Relaxed structures: Zn2TiO4

In Zn2TiO4, one Zn atom in 8 (4-fold site) was replaced by B, Ga or Cd. All runs used one cell of 28 atoms, in which the atoms and the lattice relaxed.

Zn2TiO4 (P4322), relaxed in r2SCAN:
{"group": "P4_322", "cell": {"a": 6.0, "c": 8.38}, "sites": [["O", "8d", 0.0244, 0.2647, 0.2502], ["O", "8d", 0.2651, 0.4845, 0.0168], ["Ti", "4b", 0.2377, 0.5, 0.25], ["Zn", "4a", 0, 0.2432, 0], ["Zn", "4c", 0.2534, 0.2534, 0.625]]}

B substituting for Zn (4-fold site) in Zn2TiO4 (P4322), 1 in 8, spin-polarized, relaxed in r2SCAN:
{"group": "C2", "cell": {"a": 8.34, "b": 8.325, "c": 8.303, "beta": 90.51}, "sites": [["B", "2a", 0, 0.7473, 0], ["O", "4c", 0.092, 0.6376, 0.8827], ["O", "4c", 0.1043, 0.3706, 0.1166], ["O", "4c", 0.113, 0.6285, 0.3986], ["O", "4c", 0.1153, 0.8645, 0.6276], ["O", "4c", 0.1202, 0.8525, 0.0915], ["O", "4c", 0.128, 0.1389, 0.8846], ["O", "4c", 0.1285, 0.3922, 0.6525], ["O", "4c", 0.147, 0.1241, 0.3625], ["Ti", "4c", 0.117, 0.6375, 0.6467], ["Ti", "4c", 0.138, 0.3648, 0.8908], ["Zn", "2b", 0, 0.2546, 0.5], ["Zn", "4c", 0.1085, 0.1049, 0.1274], ["Zn", "4c", 0.1302, 0.8804, 0.3835], ["Zn", "4c", 0.2411, 0.5025, 0.2515]]}

B substituting for Zn (4-fold site) in Zn2TiO4 (P4322), 1 in 8, spin-polarized, relaxed in PBEsol:
{"group": "C2", "cell": {"a": 8.323, "b": 8.301, "c": 8.291, "beta": 90.64}, "sites": [["B", "2a", 0, 0.746, 0], ["O", "4c", 0.0911, 0.6365, 0.8829], ["O", "4c", 0.1037, 0.3715, 0.1164], ["O", "4c", 0.1134, 0.6271, 0.3991], ["O", "4c", 0.1148, 0.8645, 0.6284], ["O", "4c", 0.1213, 0.8517, 0.0903], ["O", "4c", 0.1279, 0.3914, 0.653], ["O", "4c", 0.128, 0.1401, 0.8852], ["O", "4c", 0.1469, 0.1243, 0.3633], ["Ti", "4c", 0.1168, 0.6368, 0.6466], ["Ti", "4c", 0.1389, 0.3671, 0.891], ["Zn", "2b", 0, 0.2542, 0.5], ["Zn", "4c", 0.1086, 0.1058, 0.1283], ["Zn", "4c", 0.1309, 0.8798, 0.3844], ["Zn", "4c", 0.2419, 0.5033, 0.2511]]}

Ga substituting for Zn (4-fold site) in Zn2TiO4 (P4322), 1 in 8, spin-polarized, relaxed in r2SCAN:
{"group": "C2", "cell": {"a": 8.451, "b": 8.479, "c": 8.394, "beta": 90.28}, "sites": [["Ga", "2a", 0, 0.2508, 0], ["O", "4c", 0.1116, 0.3764, 0.6064], ["O", "4c", 0.1147, 0.6201, 0.8853], ["O", "4c", 0.1174, 0.8576, 0.1238], ["O", "4c", 0.1179, 0.1459, 0.3772], ["O", "4c", 0.1208, 0.3831, 0.1344], ["O", "4c", 0.1294, 0.6067, 0.358], ["O", "4c", 0.1368, 0.1263, 0.8788], ["O", "4c", 0.1428, 0.877, 0.6284], ["Ti", "4c", 0.1183, 0.6343, 0.119], ["Ti", "4c", 0.1341, 0.3709, 0.3795], ["Zn", "2b", 0, 0.7406, 0.5], ["Zn", "4c", 0.1222, 0.1228, 0.6282], ["Zn", "4c", 0.1253, 0.8833, 0.8777], ["Zn", "4c", 0.2469, 0.9998, 0.254]]}

Ga substituting for Zn (4-fold site) in Zn2TiO4 (P4322), 1 in 8, spin-polarized, relaxed in PBEsol (doubtful):
{"group": "C2", "cell": {"a": 8.434, "b": 8.472, "c": 8.373, "beta": 90.11}, "sites": [["Ga", "2a", 0, 0.7483, 0], ["O", "4c", 0.1107, 0.3793, 0.1111], ["O", "4c", 0.112, 0.6222, 0.3913], ["O", "4c", 0.1178, 0.8552, 0.6243], ["O", "4c", 0.1195, 0.1444, 0.8773], ["O", "4c", 0.1205, 0.616, 0.8658], ["O", "4c", 0.1253, 0.3901, 0.6428], ["O", "4c", 0.1391, 0.8754, 0.1197], ["O", "4c", 0.1438, 0.1206, 0.3703], ["Ti", "4c", 0.1223, 0.3679, 0.876], ["Ti", "4c", 0.1294, 0.63, 0.6218], ["Zn", "2b", 0, 0.2519, 0.5], ["Zn", "4c", 0.1238, 0.8783, 0.3749], ["Zn", "4c", 0.124, 0.1203, 0.1243], ["Zn", "4c", 0.2483, 0.0002, 0.7485]]}

Cd substituting for Zn (4-fold site) in Zn2TiO4 (P4322), 1 in 8, relaxed in r2SCAN:
{"group": "C2", "cell": {"a": 8.58, "b": 8.538, "c": 8.461, "beta": 90.41}, "sites": [["Cd", "2b", 0, 0.2465, 0.5], ["O", "4c", 0.1091, 0.3752, 0.1096], ["O", "4c", 0.1108, 0.6247, 0.3941], ["O", "4c", 0.1198, 0.8563, 0.6255], ["O", "4c", 0.1204, 0.1464, 0.8747], ["O", "4c", 0.1209, 0.6116, 0.8618], ["O", "4c", 0.1311, 0.3965, 0.6526], ["O", "4c", 0.1457, 0.8811, 0.1197], ["O", "4c", 0.1544, 0.1106, 0.3611], ["Ti", "4c", 0.1252, 0.6317, 0.6331], ["Ti", "4c", 0.1335, 0.3709, 0.8803], ["Zn", "2a", 0, 0.7492, 0], ["Zn", "4c", 0.121, 0.1212, 0.1213], ["Zn", "4c", 0.1225, 0.8747, 0.3731], ["Zn", "4c", 0.2466, 0.5014, 0.2499]]}

Cd substituting for Zn (4-fold site) in Zn2TiO4 (P4322), 1 in 8, relaxed in PBEsol:
{"group": "C2", "cell": {"a": 8.564, "b": 8.524, "c": 8.433, "beta": 90.41}, "sites": [["Cd", "2b", 0, 0.2459, 0.5], ["O", "4c", 0.109, 0.3761, 0.1099], ["O", "4c", 0.1108, 0.624, 0.394], ["O", "4c", 0.1201, 0.6113, 0.862], ["O", "4c", 0.1201, 0.8563, 0.6256], ["O", "4c", 0.1205, 0.1464, 0.8745], ["O", "4c", 0.1302, 0.3966, 0.6521], ["O", "4c", 0.1458, 0.881, 0.1199], ["O", "4c", 0.1542, 0.1103, 0.3613], ["Ti", "4c", 0.1246, 0.6315, 0.6331], ["Ti", "4c", 0.1329, 0.3714, 0.8802], ["Zn", "2a", 0, 0.7497, 0], ["Zn", "4c", 0.1213, 0.1216, 0.1211], ["Zn", "4c", 0.1226, 0.8742, 0.373], ["Zn", "4c", 0.247, 0.5015, 0.25]]}
